Relaxed structures: MnCo2Si

The amount of Cd in MnCo2Si was varied, by putting it in place of one Mn atom in cells of 32 and 16 atoms. In each cell the atoms and the lattice relaxed.

Cd substituting for Mn in MnCo2Si (Fm-3m), 12.5% Cd, spin-polarized, relaxed in PBEsol:
{"group": "Fm-3m", "cell": {"a": 11.182}, "sites": [["Cd", "4a", 0, 0, 0], ["Co", "32f", 0.1249, 0.1249, 0.3751], ["Co", "32f", 0.1292, 0.1292, 0.1292], ["Mn", "4b", 0, 0, 0.5], ["Mn", "24d", 0, 0.25, 0.25], ["Si", "8c", 0.25, 0.25, 0.25], ["Si", "24e", 0, 0, 0.2536]]}

Cd substituting for Mn in MnCo2Si (Fm-3m), 12.5% Cd, spin-polarized, relaxed in r2SCAN:
{"group": "Fm-3m", "cell": {"a": 11.23}, "sites": [["Cd", "4a", 0, 0, 0], ["Co", "32f", 0.1249, 0.1249, 0.3751], ["Co", "32f", 0.129, 0.129, 0.129], ["Mn", "4b", 0, 0, 0.5], ["Mn", "24d", 0, 0.25, 0.25], ["Si", "8c", 0.25, 0.25, 0.25], ["Si", "24e", 0, 0, 0.2533]]}

Cd substituting for Mn in MnCo2Si (Fm-3m), 12.5% Cd, spin-polarized, relaxed in HSE06:
{"group": "Fm-3m", "cell": {"a": 11.323}, "sites": [["Cd", "4a", 0, 0, 0], ["Co", "32f", 0.1251, 0.1251, 0.3749], ["Co", "32f", 0.1261, 0.1261, 0.1261], ["Mn", "4b", 0, 0, 0.5], ["Mn", "24d", 0, 0.25, 0.25], ["Si", "8c", 0.25, 0.25, 0.25], ["Si", "24e", 0, 0, 0.2589]]}

Cd substituting for Mn in MnCo2Si (Fm-3m), 25% Cd, spin-polarized, relaxed in PBEsol:
{"group": "Pm-3m", "cell": {"a": 5.621}, "sites": [["Cd", "1a", 0, 0, 0], ["Co", "8g", 0.258, 0.258, 0.258], ["Mn", "3c", 0, 0.5, 0.5], ["Si", "1b", 0.5, 0.5, 0.5], ["Si", "3d", 0, 0, 0.5]]}

Cd substituting for Mn in MnCo2Si (Fm-3m), 25% Cd, spin-polarized, relaxed in r2SCAN:
{"group": "Pm-3m", "cell": {"a": 5.646}, "sites": [["Cd", "1a", 0, 0, 0], ["Co", "8g", 0.2578, 0.2578, 0.2578], ["Mn", "3c", 0, 0.5, 0.5], ["Si", "1b", 0.5, 0.5, 0.5], ["Si", "3d", 0, 0, 0.5]]}

Cd substituting for Mn in MnCo2Si (Fm-3m), 25% Cd, spin-polarized, relaxed in HSE06 (doubtful):
{"group": "Pm-3m", "cell": {"a": 5.73}, "sites": [["Cd", "1a", 0, 0, 0], ["Co", "8g", 0.2521, 0.2521, 0.2521], ["Mn", "3c", 0, 0.5, 0.5], ["Si", "1b", 0.5, 0.5, 0.5], ["Si", "3d", 0, 0, 0.5]]}
